Relaxed structures: Ca3YHf2As6

Films of Ca3YHf2As6 with (010) faces were cut to different thicknesses. Each has the bulk's composition, and bare surfaces. Indices refer to the conventional cell of the ordered crystal (C2/m). On the hexagonal axes of the simpler crystal in which Y and Hf aren't told apart, (010) is of the type {11-20}. The in-plane lattice was held at the bulk's, and all atoms relaxed.

Ca3YHf2As6 (C2/m), relaxed in PBEsol:
{"group": "C2/m", "cell": {"a": 6.849, "b": 11.886, "c": 7.136, "beta": 108.81}, "sites": [["As", "4i", 0.2288, 0, 0.7271], ["As", "8j", 0.2498, 0.1733, 0.2707], ["Ca", "2a", 0, 0, 0], ["Ca", "4g", 0, 0.3375, 0], ["Hf", "4h", 0, 0.1677, 0.5], ["Y", "2d", 0, 0.5, 0.5]]}

The (010) surface of Ca3YHf2As6 (C2/m), 5.9 Å film, relaxed in r2SCAN:
12
Lattice="7.1981 -0.0109 0 -2.2372 6.5705 0 0 0 17.1192" pbc="T T F"
As 4.51 1.76 6.31
As 0.451 4.8 6.31
Ca 0 0 6.421
Hf 2.48 3.28 6.892
Y 3.599 -0.005 8.56
As 1.26 1.635 8.56
Ca -1.119 3.285 8.56
As 3.701 4.924 8.56
Hf 2.48 3.28 10.227
Ca 0 0 10.698
As 4.51 1.76 10.81
As 0.451 4.8 10.81

The (010) surface of Ca3YHf2As6 (C2/m), 5.9 Å film, relaxed in PBEsol:
12
Lattice="7.1358 -0.0001 0 -2.2082 6.4834 0 0 0 17.1192" pbc="T T F"
As 4.481 1.715 6.324
As 0.447 4.769 6.324
Ca 0 0 6.437
Hf 2.464 3.242 6.921
Y 3.568 0 8.56
As 1.231 1.599 8.56
Ca -1.104 3.242 8.56
As 3.696 4.884 8.56
Hf 2.464 3.242 10.198
Ca 0 0 10.682
As 4.481 1.715 10.795
As 0.447 4.769 10.795

The (010) surface of Ca3YHf2As6 (C2/m), 11.9 Å film, relaxed in r2SCAN:
24
Lattice="7.1981 -0.0109 0 -2.2372 6.5705 0 0 0 23.062" pbc="T T F"
As 4.528 1.755 6.257
As 0.433 4.805 6.257
Ca 0 0 6.48
Hf 2.48 3.28 6.931
Y 3.599 -0.005 8.403
Ca -1.119 3.285 8.461
As 1.297 1.699 8.553
As 3.664 4.86 8.553
Ca 0 0 10.552
As 4.669 1.621 10.575
As 0.292 4.939 10.575
Hf 2.48 3.28 10.668
Hf 3.599 -0.005 12.394
As 1.411 1.653 12.487
Ca -1.119 3.285 12.51
As 3.55 4.906 12.487
As 4.782 1.575 14.509
As 0.179 4.985 14.509
Ca 0 0 14.601
Y 2.48 3.28 14.659
Hf 3.599 -0.005 16.131
Ca -1.119 3.285 16.582
As 1.551 1.52 16.805
As 3.41 5.04 16.805

The (010) surface of Ca3YHf2As6 (C2/m), 11.9 Å film, relaxed in PBEsol:
24
Lattice="7.1358 -0.0001 0 -2.2082 6.4834 0 0 0 23.062" pbc="T T F"
As 4.508 1.734 6.326
As 0.42 4.75 6.326
Ca 0 0 6.549
Hf 2.464 3.242 6.978
Y 3.568 0 8.448
Ca -1.104 3.242 8.502
As 1.288 1.678 8.611
As 3.639 4.805 8.611
Ca 0 0 10.57
As 4.644 1.606 10.58
As 0.284 4.877 10.58
Hf 2.464 3.242 10.666
Hf 3.568 0 12.396
As 1.388 1.636 12.482
Ca -1.104 3.242 12.492
As 3.54 4.848 12.482
As 4.744 1.564 14.451
As 0.184 4.92 14.451
Ca 0 0 14.56
Y 2.464 3.242 14.614
Hf 3.568 0 16.084
Ca -1.104 3.242 16.513
As 1.524 1.508 16.736
As 3.404 4.975 16.736

The (010) surface of Ca3YHf2As6 (C2/m), 17.8 Å film, relaxed in r2SCAN:
36
Lattice="7.1981 -0.0109 0 -2.2372 6.5705 0 0 0 29.0048" pbc="T T F"
As 4.532 1.743 6.212
As 0.429 4.816 6.212
Ca 0 0 6.427
Hf 2.48 3.28 6.867
Y 3.599 -0.005 8.393
Ca -1.119 3.285 8.433
As 1.301 1.703 8.492
As 3.66 4.857 8.492
Ca 0 0 10.486
As 4.662 1.628 10.542
As 0.299 4.931 10.542
Hf 2.48 3.28 10.597
As 1.395 1.646 12.412
As 3.566 4.914 12.412
Hf 3.599 -0.005 12.473
Ca -1.119 3.285 12.527
Ca 0 0 14.502
As 4.721 1.489 14.502
Y 2.48 3.28 14.502
As 0.24 5.071 14.502
Hf 3.599 -0.005 16.532
Ca -1.119 3.285 16.478
As 1.395 1.646 16.593
As 3.566 4.914 16.593
Hf 2.48 3.28 18.408
Ca 0 0 18.519
As 4.662 1.628 18.463
As 0.299 4.931 18.463
As 1.301 1.703 20.513
As 3.66 4.857 20.513
Y 3.599 -0.005 20.612
Ca -1.119 3.285 20.572
Hf 2.48 3.28 22.137
Ca 0 0 22.578
As 4.532 1.743 22.793
As 0.429 4.816 22.793

The (010) surface of Ca3YHf2As6 (C2/m), 17.8 Å film, relaxed in PBEsol:
36
Lattice="7.1358 -0.0001 0 -2.2082 6.4834 0 0 0 29.0048" pbc="T T F"
As 4.512 1.726 6.323
As 0.416 4.757 6.323
Ca 0 0 6.534
Hf 2.464 3.242 6.954
Y 3.568 0 8.467
Ca -1.104 3.242 8.505
As 1.292 1.681 8.592
As 3.635 4.802 8.592
Ca 0 0 10.54
As 4.637 1.612 10.589
Hf 2.464 3.242 10.635
As 0.291 4.871 10.589
As 1.376 1.625 12.447
As 3.552 4.859 12.447
Hf 3.568 0 12.498
Ca -1.104 3.242 12.553
Ca 0 0 14.502
As 4.687 1.484 14.502
Y 2.464 3.242 14.502
As 0.241 4.999 14.502
Hf 3.568 0 16.507
Ca -1.104 3.242 16.452
As 1.376 1.625 16.558
As 3.552 4.859 16.558
As 4.637 1.612 18.415
Hf 2.464 3.242 18.37
As 0.291 4.871 18.415
Ca 0 0 18.465
As 1.292 1.681 20.413
As 3.635 4.802 20.413
Y 3.568 0 20.537
Ca -1.104 3.242 20.5
Hf 2.464 3.242 22.05
Ca 0 0 22.471
As 4.512 1.726 22.682
As 0.416 4.757 22.682
